Monoclinic LaGaTeSe from first principles

LaGaTeSe was modelled from LaAlTe2 (Pm) by making a 3 + 3 superlattice of Te and Se (010) planes (on the ordered crystal's own axes), then replacing Al by Ga.

Method
HSE06: hybrid DFT (VASP), gave the structure
r2SCAN: meta-GGA DFT (VASP), relaxed for itself
PET-MAD-S 1.6: machine-learned potential, relaxed for itself

Computing times, on virtual CPUs of a shared AMD EPYC server
Method | k-points | One run
HSE06 (VASP) | 3×2×1 | 5.4 min on 8 CPUs
r2SCAN (VASP) | 7×5×2 | 3.3 min on 16 CPUs
M06-HF (VASP) | 4×3×1 | 8.4 min on 16 CPUs
PET-MAD-S 1.6 | n/a | under 1 s on 1 CPU
One run is the wall time to compute the 12-atom cell from scratch, at fixed geometry with those k-points, plus any analysis of its bands, orbitals and charges, which differs between methods. Semilocal runs correct the energies, forces and stresses of HSE06 (VASP) for a coarse k-mesh, and a single run's time leaves them out.

Spin-orbit coupling is left out of the properties listed below, though the crystal holds Te. The HSE06 k-mesh is coarse, which can put its gap about 0.1 eV off.

Structure
data_LaGaTeSe
_symmetry_space_group_name_H-M 'Pm'
_symmetry_Int_Tables_number 6
_cell_length_a 4.325
_cell_length_b 13.184
_cell_length_c 6.085
_cell_angle_alpha 90
_cell_angle_beta 110.13
_cell_angle_gamma 90
loop_
_atom_site_label
_atom_site_fract_x
_atom_site_fract_y
_atom_site_fract_z
Ga1 0.6696 0 0.5877
Ga2 0.6956 0.3241 0.6124
Se1 0.3018 0.1619 0.59
Te1 0.2799 0.5 0.5771
Se2 0.5721 0 0.1542
Te2 0.5726 0.3275 0.1504
La1 0.0066 0.1563 0.9995
La2 0.9969 0.5 0.997

Properties
Band gap (eV): HSE06 gives 1.06, r2SCAN gives 0.93
Formation energy (eV/atom): HSE06 gives −1.413, r2SCAN gives −1.418, PET-MAD-S 1.6 gives −1.404
Volume per atom (Å³): HSE06 gives 27.15, r2SCAN gives 27.50, PET-MAD-S 1.6 gives 28.02
Bulk modulus (GPa): PET-MAD-S 1.6 gives 51

In HSE06 the gap is indirect. M06-HF typically makes a semiconductor's gap 4.5 eV too wide. The hybrid M06-HF in the program VASP disagrees on the band gap, giving 5.12 eV. PBEsol in the program VASP disagrees on the band gap, giving 0.52 eV. PBEsol in the program GPAW has no result, as it didn't converge within the allowed steps.

Stability
At 0 K, PET-MAD-S 1.6 finds no imaginary vibration in a supercell of 48 atoms.